Crystal record: Ag3Cu2PdSn2 (R3m)

Ag3Cu2PdSn2 was modelled from Ag3Cu2NiSn2 (R3m; itself made from Cu3Sn by substitution) by replacing Ni by Pd.

Structure relaxed by PBEsol in the program VASP. Relaxed separately: the machine-learned potential MACE-MPA-0.

Computing times, on virtual CPUs of a shared server
Method | k-points | One run
PBEsol (VASP) | 10×10×10 | 2 min on 8 CPUs
r2SCAN (VASP) | 10×10×10 | 6.8 min on 12 CPUs
MACE-MPA-0 | n/a | under 1 s on 1 CPU
One run is the wall time to compute the 8-atom cell from scratch, at fixed geometry with those k-points, plus any analysis of its bands, orbitals and charges, which differs between methods.

A machine-learned potential finds that this structure, once disturbed, distorts and gains at least 55 meV per atom. The density of states is a broadened average over interpolated bands, and can be 20% or more from the value at the Fermi level itself.

The crystal is trigonal (R3m). Its primitive cell in extended XYZ format, in Å:
8
Lattice="-4.5247 0 0 2.2624 -3.9185 0 2.2624 1.3062 7.4253" pbc="T T T"
Pd 0 -2.612 1.878
Cu 0 0 2.774
Cu 2.262 -1.306 6.528
Ag -2.262 -1.306 0.899
Ag 0 0 5.556
Ag 0 -2.612 4.658
Sn 0 0 0.053
Sn -2.262 -1.306 3.644

Formation energy (eV/atom): PBEsol gives −0.023, MACE-MPA-0 gives −0.001
Volume per atom (Å³): PBEsol gives 16.46, MACE-MPA-0 gives 17.32
Density of states at E_F (states/eV per atom): PBEsol gives 0.29

It has no band gap in PBEsol.

At 0 K, MACE-MPA-0 finds almost no stiffness against one strain.